Relaxed structures: Cd4P6ICl

In Cd4P6ICl, every P atom was replaced by N, Sb or Bi. Each began in the structure of Cd4P6ICl, and the atoms and the lattice relaxed within its symmetry.

Cd4P6ICl (C2), relaxed in vdW-DF-cx (SIESTA):
{"group": "C2", "cell": {"a": 8.094, "b": 9.149, "c": 7.451, "beta": 101.15}, "sites": [["Cd", "4c", 0.2406, 0.143, 0.944], ["Cd", "4c", 0.2429, 0.3458, 0.548], ["Cl", "2b", 0, 0.1342, 0.5], ["I", "2a", 0, 0.8798, 0], ["P", "2a", 0, 0.3028, 0], ["P", "2b", 0, 0.7014, 0.5], ["P", "4c", 0.117, 0.453, 0.2235], ["P", "4c", 0.12, 0.5491, 0.7208]]}

Cd4N6ICl (C2), unstable to distortion according to a learned potential, relaxed in PBE (VASP):
{"group": "C2", "cell": {"a": 7.777, "b": 8.391, "c": 5.761, "beta": 97.4}, "sites": [["Cd", "4c", 0.2419, 0.1587, 0.9733], ["Cd", "4c", 0.2452, 0.8383, 0.4916], ["Cl", "2b", 0, 0.1047, 0.5], ["I", "2a", 0, 0.9052, 0], ["N", "2a", 0, 0.3662, 0], ["N", "2b", 0, 0.632, 0.5], ["N", "4c", 0.0683, 0.4627, 0.1985], ["N", "4c", 0.0684, 0.5363, 0.6977]]}

Cd4N6ICl (C2), unstable to distortion according to a learned potential, relaxed in vdW-DF-cx (SIESTA):
{"group": "C2", "cell": {"a": 7.463, "b": 8.197, "c": 5.718, "beta": 97.04}, "sites": [["Cd", "4c", 0.2414, 0.1567, 0.9771], ["Cd", "4c", 0.2445, 0.8409, 0.4942], ["Cl", "2b", 0, 0.1069, 0.5], ["I", "2a", 0, 0.9001, 0], ["N", "2a", 0, 0.3568, 0], ["N", "2b", 0, 0.6421, 0.5], ["N", "4c", 0.0749, 0.4613, 0.1972], ["N", "4c", 0.0767, 0.5381, 0.696]]}

Cd4Sb6ICl (C2), relaxed in PBE (VASP):
{"group": "C2", "cell": {"a": 8.864, "b": 10.605, "c": 8.995, "beta": 101.12}, "sites": [["Cd", "4c", 0.228, 0.349, 0.5396], ["Cd", "4c", 0.2342, 0.642, 0.0412], ["Cl", "2b", 0, 0.1824, 0.5], ["I", "2a", 0, 0.8483, 0], ["Sb", "2a", 0, 0.2756, 0], ["Sb", "2b", 0, 0.7203, 0.5], ["Sb", "4c", 0.1425, 0.4506, 0.2267], ["Sb", "4c", 0.1446, 0.545, 0.7259]]}

Cd4Sb6ICl (C2), relaxed in vdW-DF-cx (SIESTA):
{"group": "C2", "cell": {"a": 8.615, "b": 10.334, "c": 8.694, "beta": 103.7}, "sites": [["Cd", "4c", 0.2304, 0.3398, 0.5671], ["Cd", "4c", 0.2429, 0.6484, 0.0676], ["Cl", "2b", 0, 0.1671, 0.5], ["I", "2a", 0, 0.857, 0], ["Sb", "2a", 0, 0.2785, 0], ["Sb", "2b", 0, 0.724, 0.5], ["Sb", "4c", 0.153, 0.4517, 0.2444], ["Sb", "4c", 0.1531, 0.5468, 0.7401]]}

Cd4Bi6ICl (C2), relaxed in PBE (VASP):
{"group": "C2", "cell": {"a": 8.955, "b": 10.898, "c": 9.416, "beta": 103.07}, "sites": [["Bi", "2a", 0, 0.2714, 0], ["Bi", "2b", 0, 0.7242, 0.5], ["Bi", "4c", 0.1521, 0.449, 0.239], ["Bi", "4c", 0.1567, 0.547, 0.7378], ["Cd", "4c", 0.2264, 0.3456, 0.559], ["Cd", "4c", 0.2325, 0.6454, 0.0612], ["Cl", "2b", 0, 0.1831, 0.5], ["I", "2a", 0, 0.8475, 0]]}

Cd4Bi6ICl (C2), relaxed in vdW-DF-cx (SIESTA):
{"group": "C2", "cell": {"a": 8.819, "b": 10.402, "c": 8.93, "beta": 105.52}, "sites": [["Bi", "2a", 0, 0.2753, 0], ["Bi", "2b", 0, 0.7382, 0.5], ["Bi", "4c", 0.1619, 0.4525, 0.2637], ["Bi", "4c", 0.1628, 0.5507, 0.7513], ["Cd", "4c", 0.2261, 0.3253, 0.5941], ["Cd", "4c", 0.2427, 0.6561, 0.0872], ["Cl", "2b", 0, 0.1554, 0.5], ["I", "2a", 0, 0.8618, 0]]}
